Relaxed structures: Mg5PdAl

One point defect at a time was put into Mg5PdAl: Al vacancy; Pd-on-Al antisite. The perfect cell has 56 atoms. Its lattice was held, and the atoms relaxed.

Mg5PdAl (P4/mmm), relaxed in r2SCAN:
{"group": "P4/mmm", "cell": {"a": 4.518, "c": 6.979}, "sites": [["Al", "1c", 0.5, 0.5, 0], ["Mg", "1a", 0, 0, 0], ["Mg", "4i", 0, 0.5, 0.288], ["Pd", "1b", 0, 0, 0.5]]}

A neutral Al vacancy in Mg5PdAl (P4/mmm), 56-atom cell, relaxed in r2SCAN:
{"group": "I4/mmm", "cell": {"a": 12.778, "c": 13.957}, "sites": [["Al", "2b", 0, 0, 0.5], ["Al", "4c", 0, 0.5, 0], ["Al", "8h", 0.2439, 0.2439, 0.5], ["Mg", "8i", 0, 0.2649, 0], ["Mg", "8j", 0, 0.2433, 0.5], ["Mg", "16m", 0.124, 0.124, 0.3481], ["Mg", "16m", 0.1288, 0.1288, 0.1349], ["Mg", "32o", 0.1213, 0.3713, 0.355], ["Pd", "16n", 0, 0.2482, 0.2395]]}

A neutral Al vacancy in Mg5PdAl (P4/mmm), 56-atom cell, relaxed in PBEsol:
{"group": "I4/mmm", "cell": {"a": 12.724, "c": 14.002}, "sites": [["Al", "2b", 0, 0, 0.5], ["Al", "4c", 0, 0.5, 0], ["Al", "8h", 0.2438, 0.2438, 0.5], ["Mg", "8i", 0, 0.2652, 0], ["Mg", "8j", 0, 0.243, 0.5], ["Mg", "16m", 0.124, 0.124, 0.347], ["Mg", "16m", 0.128, 0.128, 0.1347], ["Mg", "32o", 0.1213, 0.3711, 0.3543], ["Pd", "16n", 0, 0.2483, 0.2391]]}

A neutral Pd-on-Al antisite in Mg5PdAl (P4/mmm), 56-atom cell, relaxed in r2SCAN:
{"group": "I4/mmm", "cell": {"a": 12.778, "c": 13.957}, "sites": [["Al", "2b", 0, 0, 0.5], ["Al", "4c", 0, 0.5, 0], ["Al", "8h", 0.2464, 0.2464, 0.5], ["Mg", "8i", 0, 0.2537, 0], ["Mg", "8j", 0, 0.2455, 0.5], ["Mg", "16m", 0.1212, 0.1212, 0.1351], ["Mg", "16m", 0.1247, 0.1247, 0.3505], ["Mg", "32o", 0.1241, 0.3731, 0.3561], ["Pd", "2a", 0, 0, 0], ["Pd", "16n", 0, 0.2491, 0.2445]]}

A neutral Pd-on-Al antisite in Mg5PdAl (P4/mmm), 56-atom cell, relaxed in PBEsol:
{"group": "I4/mmm", "cell": {"a": 12.724, "c": 14.002}, "sites": [["Al", "2b", 0, 0, 0.5], ["Al", "4c", 0, 0.5, 0], ["Al", "8h", 0.2462, 0.2462, 0.5], ["Mg", "8i", 0, 0.2534, 0], ["Mg", "8j", 0, 0.2453, 0.5], ["Mg", "16m", 0.1209, 0.1209, 0.1356], ["Mg", "16m", 0.1246, 0.1246, 0.3495], ["Mg", "32o", 0.124, 0.3729, 0.3554], ["Pd", "2a", 0, 0, 0], ["Pd", "16n", 0, 0.2492, 0.2441]]}
